Monoclinic Hg2Ge2Bi3As from first principles

Hg2Ge2Bi3As was modelled from Hg2Ge2P3As (C2) by replacing P by Bi.

Method
Structure relaxed by r2SCAN in a DFT program. Relaxed separately: PBEsol, the machine-learned potential PET-OMat-S and r2SCAN+rVV10.

Computing times, on virtual CPUs of a shared AMD EPYC server
Method | k-points | One run
r2SCAN | 7×7×7 | 2.3 min on 2 CPUs
PBEsol | 7×7×7 | 2.7 min on 1 CPU
r2SCAN+rVV10 | 7×7×7 | 83 s on 2 CPUs
HSE06 | 7×7×7 | 93 s on 16 CPUs
PET-OMat-S | n/a | under 1 s on 1 CPU
One run is the wall time to compute the 8-atom cell from scratch, at fixed geometry with those k-points, plus any analysis of its bands, orbitals and charges, which differs between methods.

An atom moved by 0.9 Å as the cell relaxed, so its bonds may not be those that it was built with. The density of states is a broadened average over interpolated bands, and can be 20% or more from the value at the Fermi level itself.

Structure
The crystal is monoclinic (C2). Its primitive cell in POSCAR format:
Hg2Ge2Bi3As
1.0
7.0628 -3.1768 -0.1269
7.0628 3.1768 -0.1269
-3.1328 0 5.7133
Bi Ge As Hg
3 2 1 2
Direct
0.7826 0.2174 0.5
0.9783 0.5546 0.2799
0.4454 0.0217 0.7201
0.6308 0.6092 0.379
0.3908 0.3692 0.621
0.3201 0.6799 0
0.1284 0.1045 0.9683
0.8955 0.8716 0.0317

Properties
Formation energy (eV/atom): r2SCAN gives 0.147, PBEsol gives 0.154, PET-OMat-S gives 0.166, r2SCAN+rVV10 gives 0.169
Volume per atom (Å³): r2SCAN gives 31.73, PBEsol gives 30.64, PET-OMat-S gives 33.41, r2SCAN+rVV10 gives 30.88
Density of states at E_F (states/eV per atom): r2SCAN gives 0.10, PBEsol gives 0.16, r2SCAN+rVV10 gives 0.10
Highest phonon at Γ (cm⁻¹): r2SCAN gives 221, PBEsol gives 221, PET-OMat-S gives 212

It has no band gap in r2SCAN. It has none in HSE06 either.

Stability
At 0 K, r2SCAN finds a vibration that is very soft or unstable. In r2SCAN it is unstable against its elements.